Crystal record: Ta3SbS10 (Pmm2)

Ta3SbS10 was derived from Ta3NbO10 (Pm; itself made from Ta2O5 by substitution) by replacing Nb by Sb, then replacing O by S.

Method
PBEsol: plane-wave DFT (VASP), gave the structure
SevenNet-l3i5: machine-learned potential, relaxed for itself

Computing times, on virtual CPUs of a shared server
Method | k-points | One run
PBEsol (VASP) | 7×7×2 | 3.2 min on 4 CPUs
SevenNet-l3i5 | n/a | under 1 s on 1 CPU
One run is the wall time to compute the 14-atom cell from scratch, at fixed geometry with those k-points, plus any analysis of its bands, orbitals and charges, which differs between methods.

An atom moved by 0.9 Å as the cell relaxed, so its bonds may not be those that it was built with. A machine-learned potential finds that this structure, once disturbed, distorts and gains at least 91 meV per atom. The density of states is a broadened average over interpolated bands, and can be 20% or more from the value at the Fermi level itself. The formation energy's elemental references include the S8 molecule.

Properties
Formation energy (eV/atom): PBEsol gives −0.436, SevenNet-l3i5 gives −0.454
Volume per atom (Å³): PBEsol gives 25.57, SevenNet-l3i5 gives 26.36
Density of states within 0.4 eV of E_F (states/eV per atom): PBEsol gives 0.41

It has no band gap in PBEsol, and the states at the Fermi level are mainly S p and Ta d. Local-orbital RPBE in the program SIESTA has no result, as its relaxation didn't settle in 14 steps.

Stability
At 0 K, SevenNet-l3i5 finds it unstable, with imaginary vibration at the zone centre (down to 175i cm⁻¹).

Structure
The crystal is orthorhombic (Pmm2). Its primitive cell in POSCAR format:
Ta3SbS10
1.0
0 4.6776 0
0 0 -4.8773
-15.6921 0 0
S Sb Ta
10 1 3
Direct
0 0.5 0.817
0 0 0.6779
0 0 0.3251
0 0.5 0.2041
0.5 0 0.0861
0.5 0.5 0.376
0.5 0.5 0.6637
0 0.5 0.5098
0 0 0.9877
0.5 0 0.8389
0 0 0.1605
0 0 0.8424
0 0.5 0.6556
0 0.5 0.3551